Relaxed structures: AuCu3

The outermost plane of Cu on both faces of a (111) film of AuCu3 was replaced by Pd or Ag. The film has 20 atoms in its cell. They relaxed, at the in-plane lattice that an earlier step gave it.

A (111) film of AuCu3, about 11 Å thick, relaxed in PBEsol:
20
Lattice="5.2495 0 0 -2.6247 4.5462 0 0 0 21.5724" pbc="T T F"
Au 2.625 1.515 6.469
Cu 0 1.472 6.552
Cu -1.35 3.81 6.552
Cu 1.35 3.81 6.552
Cu 1.315 0.759 8.647
Cu 3.934 0.759 8.647
Cu 2.625 3.028 8.647
Au 0 3.031 8.657
Au 0 0 10.786
Cu 2.625 0 10.786
Cu -1.312 2.273 10.786
Cu 1.312 2.273 10.786
Cu 0 1.518 12.926
Au 2.625 1.515 12.915
Cu -1.31 3.787 12.926
Cu 1.31 3.787 12.926
Cu 1.274 0.736 15.02
Cu 3.975 0.736 15.02
Cu 2.625 3.075 15.02
Au 0 3.031 15.103

A (111) film of AuCu3, about 11 Å thick, with Pd for the outermost Cu, relaxed in PBEsol:
20
Lattice="5.2495 0 0 -2.6247 4.5462 0 0 0 21.6348" pbc="T T F"
Pd 0 1.507 6.445
Au 2.625 1.515 6.413
Pd -1.319 3.793 6.445
Pd 1.319 3.793 6.445
Cu 1.319 0.761 8.643
Cu 3.931 0.761 8.643
Cu 2.625 3.023 8.643
Au 0 3.031 8.727
Au 0 0 10.817
Cu 2.625 0 10.817
Cu -1.312 2.273 10.817
Cu 1.312 2.273 10.817
Au 2.625 1.515 12.908
Cu 0 1.523 12.992
Cu -1.306 3.785 12.992
Cu 1.306 3.785 12.992
Pd 1.305 0.754 15.189
Pd 3.944 0.754 15.189
Au 0 3.031 15.222
Pd 2.625 3.039 15.189

A (111) film of AuCu3, about 11 Å thick, with Ag for the outermost Cu, relaxed in PBEsol:
20
Lattice="5.2495 0 0 -2.6247 4.5462 0 0 0 21.6348" pbc="T T F"
Ag 0 1.51 6.221
Ag -1.317 3.791 6.221
Ag 1.317 3.791 6.221
Au 2.625 1.515 6.554
Cu 1.311 0.757 8.69
Cu 3.939 0.757 8.69
Au 0 3.031 8.679
Cu 2.625 3.033 8.69
Au 0 0 10.817
Cu 2.625 0 10.817
Cu -1.312 2.273 10.817
Cu 1.312 2.273 10.817
Cu 0 1.513 12.945
Cu -1.314 3.79 12.945
Cu 1.314 3.79 12.945
Au 2.625 1.515 12.956
Au 0 3.031 15.08
Ag 1.307 0.755 15.414
Ag 3.942 0.755 15.414
Ag 2.625 3.036 15.414
